CoCu4In3 (P3m1)

The starting structure is that of Cu (P6_3/mmc), with 1/8 of the Cu replaced by Co and 3/8 of the Cu replaced by In in one ordered arrangement.

How was it computed?
We optimised the atoms and lattice with plane-wave PBEsol in VASP, keeping the symmetry. We then ran SCAN+rVV10 (VASP) on the result. For comparison we relaxed it with the machine-learned potential MACE-MPA-0 and r2SCAN (GPAW).

Computing times, on virtual CPUs of a shared Intel Xeon server
Method | k-points | One run
PBEsol (VASP) | 15×15×2 | not given
r2SCAN (GPAW) | 15×15×2 | 11 min on 8 CPUs
SCAN+rVV10 (VASP) | 15×15×2 | not given
MACE-MPA-0 | n/a | under 1 s on 1 CPU
PBEsol+DMFT (w2dynamics) | 16×16×2 | not given
One run is the wall time to compute the 8-atom cell from scratch, at fixed geometry with those k-points, plus any analysis of its bands, orbitals and charges, which differs between methods. DMFT's k-points and times are for primitive cells, which can have fewer atoms, and one run covers its bands and all the iterations of its loop.

A machine-learned potential finds that this structure, once disturbed, distorts and gains at least 228 meV per atom. SCAN+rVV10 is the meta-GGA SCAN with nonlocal correlation for dispersion forces. The density of states is a broadened average over interpolated bands, and can be 20% or more from the value at the Fermi level itself. The spins were started parallel, and another order may lie lower.

Where are the atoms?
The crystal is trigonal (P3m1). Its primitive cell in POSCAR format:
CoCu4In3
1.0
2.9322 0 0
-1.4661 2.5394 0
0 0 17.149
Co Cu In
1 4 3
Direct
0 0 0.3864
0.3333 0.6667 0.2824
0.3333 0.6667 0.4911
0.3333 0.6667 0.7437
0 0 0.8486
0.3333 0.6667 0.9774
0.6667 0.3333 0.1526
0.6667 0.3333 0.6178

What is known of its stability?
At 0 K, MACE-MPA-0 finds it unstable against strain. In PBEsol it is unstable against its elements.

What does the calculation predict?
Property | Method and value
Formation energy (eV/atom) | PBEsol gives 0.338, MACE-MPA-0 gives 0.337, r2SCAN gives 0.323
Spin moment per atom (μB) | PBEsol gives 0.22, r2SCAN gives 0.24, SCAN+rVV10 gives 0.24
Volume per atom (Å³) | PBEsol gives 15.96, MACE-MPA-0 gives 17.07, r2SCAN gives 16.31
Density of states at E_F (states/eV per atom) | PBEsol gives 0.56, r2SCAN gives 0.44, SCAN+rVV10 gives 0.44

It has no band gap in PBEsol. Dynamical mean-field theory (PBEsol+DMFT in w2dynamics; U = 7.3 eV and J = 0.88 eV on Co d) describes the paramagnet at 600 K. Such results depend on U and J. The paramagnet is a metal whose quasiparticles are damped, so its mass enhancement is rough. It has a mass enhancement of 3.6 and unscreened d moments of up to 1.7 μB.